Computed properties of NiAgIn4 (P4/nbm)

This crystal was derived from AgIn2 (I4/mcm) by making a 1 + 1 superlattice of Ag and Ni (001) planes.

VASP relaxed the cell in r2SCAN, with PBE PAW potentials (Ni, Ag, In_d), a 450 eV cutoff, Gaussian smearing of 0.1 eV. That geometry also served for the hybrid HSE06 (VASP). A copy was also relaxed with PBEsol (VASP) and the machine-learned potential SevenNet-0.

Computing times, on virtual CPUs of a shared Intel Xeon server
Method | k-points | One run
r2SCAN (VASP) | 5×4×4 | not given
r2SCAN (GPAW) | 5×4×4 | 12 min on 8 CPUs
PBEsol (VASP) | 5×4×4 | not given
LAK (VASP) | 5×4×4 | not given
HSE06 (VASP) | 6×6×6 | not given
HSE12s (VASP) | 6×6×6 | not given
SevenNet-0 | n/a | under 1 s on 1 CPU
PBEsol+DMFT (w2dynamics) | 6×6×6 | not given
One run is the wall time to compute the 12-atom cell from scratch, at fixed geometry with those k-points, plus any analysis of its bands, orbitals and charges, which differs between methods. HSE06 (VASP) takes its exact exchange from every second k-point along each axis. DMFT's k-points and times are for primitive cells, which can have fewer atoms, and one run covers its bands and all the iterations of its loop.

The properties listed below are for a state with no moment on Ni. HSE06 tends to make a metal's bands too wide and its moments too large, so a GGA is often nearer to measurement. The density of states is a broadened average over interpolated bands, and can be 20% or more from the value at the Fermi level itself.

Tetragonal, P4/nbm (No. 125, origin choice 1), with a = 6.613 Å, c = 5.581 Å
Ni 2b (0, 0, 1/2)
Ag 2a (0, 0, 0)
In 8m (0.336, 0.164, 0.268)

At 0 K, SevenNet-0 finds no imaginary vibration at the zone centre.

Property | r2SCAN | HSE06 | PBEsol | SevenNet-0
Formation energy (eV/atom) | −0.066 | n/a | −0.082 | −0.083
Volume per atom (Å³) | 20.34 | n/a | 19.80 | 21.11
Bulk modulus (GPa) | n/a | n/a | n/a | 59
Density of states within 0.4 eV of E_F (states/eV per atom) | 0.45 | 0.36 | 0.45 | n/a

It has no band gap in r2SCAN, and the states at the Fermi level are mainly In p and Ni d. It has none in HSE06 or HSE12s either. Dynamical mean-field theory (PBEsol+DMFT in w2dynamics; U = 8.5 eV and J = 0.93 eV on Ni d) describes the paramagnet at 600 K. Such results depend on U and J. The paramagnet is a Fermi liquid. It has a mass enhancement of 1.1 and no large unscreened d moment.